Relaxed structures: Si4GeSn3

Biaxial strain was applied to Si4GeSn3 in the (0001) plane. Positive strain is tensile. Indices refer to the conventional cell of the ordered crystal (R3m). The atoms and the rest of the lattice relaxed, so that the only stress is the imposed one.

Si4GeSn3 (R3m), relaxed in r2SCAN:
{"group": "R3m", "cell": {"a": 4.143, "c": 41.269}, "sites": [["Ge", "3a", 0, 0, 0.631], ["Si", "3a", 0, 0, 0.0548], ["Si", "3a", 0, 0, 0.315], ["Si", "3a", 0, 0, 0.3721], ["Si", "3a", 0, 0, 0.8776], ["Sn", "3a", 0, 0, 0.1176], ["Sn", "3a", 0, 0, 0.5666], ["Sn", "3a", 0, 0, 0.8153]]}

Si4GeSn3 (R3m), relaxed in HSE06:
{"group": "R3m", "cell": {"a": 4.147, "c": 41.157}, "sites": [["Ge", "3a", 0, 0, 0.3692], ["Si", "3a", 0, 0, 0.1225], ["Si", "3a", 0, 0, 0.6278], ["Si", "3a", 0, 0, 0.685], ["Si", "3a", 0, 0, 0.9448], ["Sn", "3a", 0, 0, 0.185], ["Sn", "3a", 0, 0, 0.4337], ["Sn", "3a", 0, 0, 0.882]]}

Si4GeSn3 (R3m), -2% biaxial strain in the (0001) plane, relaxed in r2SCAN:
{"group": "R3m", "cell": {"a": 4.061, "c": 41.69}, "sites": [["Ge", "3a", 0, 0, 0.6308], ["Si", "3a", 0, 0, 0.0549], ["Si", "3a", 0, 0, 0.3152], ["Si", "3a", 0, 0, 0.3718], ["Si", "3a", 0, 0, 0.8773], ["Sn", "3a", 0, 0, 0.117], ["Sn", "3a", 0, 0, 0.5671], ["Sn", "3a", 0, 0, 0.8159]]}

Si4GeSn3 (R3m), -2% biaxial strain in the (0001) plane, relaxed in PBEsol:
{"group": "R3m", "cell": {"a": 4.043, "c": 41.748}, "sites": [["Ge", "3a", 0, 0, 0.3689], ["Si", "3a", 0, 0, 0.1225], ["Si", "3a", 0, 0, 0.6284], ["Si", "3a", 0, 0, 0.6847], ["Si", "3a", 0, 0, 0.9457], ["Sn", "3a", 0, 0, 0.1837], ["Sn", "3a", 0, 0, 0.4324], ["Sn", "3a", 0, 0, 0.8837]]}

Si4GeSn3 (R3m), -2% biaxial strain in the (0001) plane, relaxed in HSE06:
{"group": "R3m", "cell": {"a": 4.064, "c": 41.598}, "sites": [["Ge", "3a", 0, 0, 0.6309], ["Si", "3a", 0, 0, 0.0548], ["Si", "3a", 0, 0, 0.3152], ["Si", "3a", 0, 0, 0.3718], ["Si", "3a", 0, 0, 0.8774], ["Sn", "3a", 0, 0, 0.117], ["Sn", "3a", 0, 0, 0.5671], ["Sn", "3a", 0, 0, 0.8158]]}

Si4GeSn3 (R3m), -1% biaxial strain in the (0001) plane, relaxed in r2SCAN:
{"group": "R3m", "cell": {"a": 4.102, "c": 41.468}, "sites": [["Ge", "3a", 0, 0, 0.631], ["Si", "3a", 0, 0, 0.0548], ["Si", "3a", 0, 0, 0.3151], ["Si", "3a", 0, 0, 0.3719], ["Si", "3a", 0, 0, 0.8775], ["Sn", "3a", 0, 0, 0.1173], ["Sn", "3a", 0, 0, 0.5669], ["Sn", "3a", 0, 0, 0.8156]]}

Si4GeSn3 (R3m), -1% biaxial strain in the (0001) plane, relaxed in PBEsol:
{"group": "R3m", "cell": {"a": 4.085, "c": 41.422}, "sites": [["Ge", "3a", 0, 0, 0.3688], ["Si", "3a", 0, 0, 0.1224], ["Si", "3a", 0, 0, 0.6281], ["Si", "3a", 0, 0, 0.6848], ["Si", "3a", 0, 0, 0.9456], ["Sn", "3a", 0, 0, 0.1842], ["Sn", "3a", 0, 0, 0.4328], ["Sn", "3a", 0, 0, 0.8832]]}

Si4GeSn3 (R3m), -1% biaxial strain in the (0001) plane, relaxed in HSE06:
{"group": "R3m", "cell": {"a": 4.106, "c": 41.348}, "sites": [["Ge", "3a", 0, 0, 0.6308], ["Si", "3a", 0, 0, 0.0551], ["Si", "3a", 0, 0, 0.3151], ["Si", "3a", 0, 0, 0.3721], ["Si", "3a", 0, 0, 0.8774], ["Sn", "3a", 0, 0, 0.1176], ["Sn", "3a", 0, 0, 0.5666], ["Sn", "3a", 0, 0, 0.8154]]}

Si4GeSn3 (R3m), +1% biaxial strain in the (0001) plane, relaxed in r2SCAN:
{"group": "R3m", "cell": {"a": 4.185, "c": 41.069}, "sites": [["Ge", "3a", 0, 0, 0.3689], ["Si", "3a", 0, 0, 0.1223], ["Si", "3a", 0, 0, 0.6278], ["Si", "3a", 0, 0, 0.6851], ["Si", "3a", 0, 0, 0.9452], ["Sn", "3a", 0, 0, 0.185], ["Sn", "3a", 0, 0, 0.4337], ["Sn", "3a", 0, 0, 0.8821]]}

Si4GeSn3 (R3m), +1% biaxial strain in the (0001) plane, relaxed in PBEsol:
{"group": "R3m", "cell": {"a": 4.167, "c": 40.957}, "sites": [["Ge", "3a", 0, 0, 0.3686], ["Si", "3a", 0, 0, 0.1222], ["Si", "3a", 0, 0, 0.6277], ["Si", "3a", 0, 0, 0.6851], ["Si", "3a", 0, 0, 0.9457], ["Sn", "3a", 0, 0, 0.1848], ["Sn", "3a", 0, 0, 0.4334], ["Sn", "3a", 0, 0, 0.8825]]}

Si4GeSn3 (R3m), +1% biaxial strain in the (0001) plane, relaxed in HSE06:
{"group": "R3m", "cell": {"a": 4.189, "c": 40.994}, "sites": [["Ge", "3a", 0, 0, 0.3692], ["Si", "3a", 0, 0, 0.1225], ["Si", "3a", 0, 0, 0.6277], ["Si", "3a", 0, 0, 0.6851], ["Si", "3a", 0, 0, 0.9447], ["Sn", "3a", 0, 0, 0.1853], ["Sn", "3a", 0, 0, 0.434], ["Sn", "3a", 0, 0, 0.8816]]}

Si4GeSn3 (R3m), +2% biaxial strain in the (0001) plane, relaxed in r2SCAN:
{"group": "R3m", "cell": {"a": 4.227, "c": 40.891}, "sites": [["Ge", "3a", 0, 0, 0.6312], ["Si", "3a", 0, 0, 0.0549], ["Si", "3a", 0, 0, 0.3147], ["Si", "3a", 0, 0, 0.3723], ["Si", "3a", 0, 0, 0.8778], ["Sn", "3a", 0, 0, 0.1183], ["Sn", "3a", 0, 0, 0.566], ["Sn", "3a", 0, 0, 0.8147]]}

Si4GeSn3 (R3m), +2% biaxial strain in the (0001) plane, relaxed in PBEsol:
{"group": "R3m", "cell": {"a": 4.209, "c": 40.752}, "sites": [["Ge", "3a", 0, 0, 0.3684], ["Si", "3a", 0, 0, 0.122], ["Si", "3a", 0, 0, 0.6276], ["Si", "3a", 0, 0, 0.6853], ["Si", "3a", 0, 0, 0.9457], ["Sn", "3a", 0, 0, 0.1851], ["Sn", "3a", 0, 0, 0.4336], ["Sn", "3a", 0, 0, 0.8822]]}

Si4GeSn3 (R3m), +2% biaxial strain in the (0001) plane, relaxed in HSE06:
{"group": "R3m", "cell": {"a": 4.23, "c": 40.836}, "sites": [["Ge", "3a", 0, 0, 0.6309], ["Si", "3a", 0, 0, 0.0553], ["Si", "3a", 0, 0, 0.3148], ["Si", "3a", 0, 0, 0.3725], ["Si", "3a", 0, 0, 0.8777], ["Sn", "3a", 0, 0, 0.1187], ["Sn", "3a", 0, 0, 0.5657], ["Sn", "3a", 0, 0, 0.8145]]}

Si4GeSn3 (R3m), +2% biaxial strain in the (0001) plane, other dimensions held, relaxed in r2SCAN:
{"group": "R3m", "cell": {"a": 4.227, "c": 41.266}, "sites": [["Ge", "3a", 0, 0, 0.631], ["Si", "3a", 0, 0, 0.055], ["Si", "3a", 0, 0, 0.3149], ["Si", "3a", 0, 0, 0.3722], ["Si", "3a", 0, 0, 0.8777], ["Sn", "3a", 0, 0, 0.1183], ["Sn", "3a", 0, 0, 0.5661], ["Sn", "3a", 0, 0, 0.8148]]}

Si4GeSn3 (R3m), +2% biaxial strain in the (0001) plane, other dimensions held, relaxed in PBEsol:
{"group": "R3m", "cell": {"a": 4.209, "c": 41.173}, "sites": [["Ge", "3a", 0, 0, 0.3686], ["Si", "3a", 0, 0, 0.1222], ["Si", "3a", 0, 0, 0.6277], ["Si", "3a", 0, 0, 0.6851], ["Si", "3a", 0, 0, 0.9455], ["Sn", "3a", 0, 0, 0.185], ["Sn", "3a", 0, 0, 0.4336], ["Sn", "3a", 0, 0, 0.8822]]}

Si4GeSn3 (R3m), +2% biaxial strain in the (0001) plane, other dimensions held, relaxed in HSE06:
{"group": "R3m", "cell": {"a": 4.23, "c": 41.161}, "sites": [["Ge", "3a", 0, 0, 0.6308], ["Si", "3a", 0, 0, 0.0554], ["Si", "3a", 0, 0, 0.3149], ["Si", "3a", 0, 0, 0.3724], ["Si", "3a", 0, 0, 0.8775], ["Sn", "3a", 0, 0, 0.1187], ["Sn", "3a", 0, 0, 0.5658], ["Sn", "3a", 0, 0, 0.8146]]}
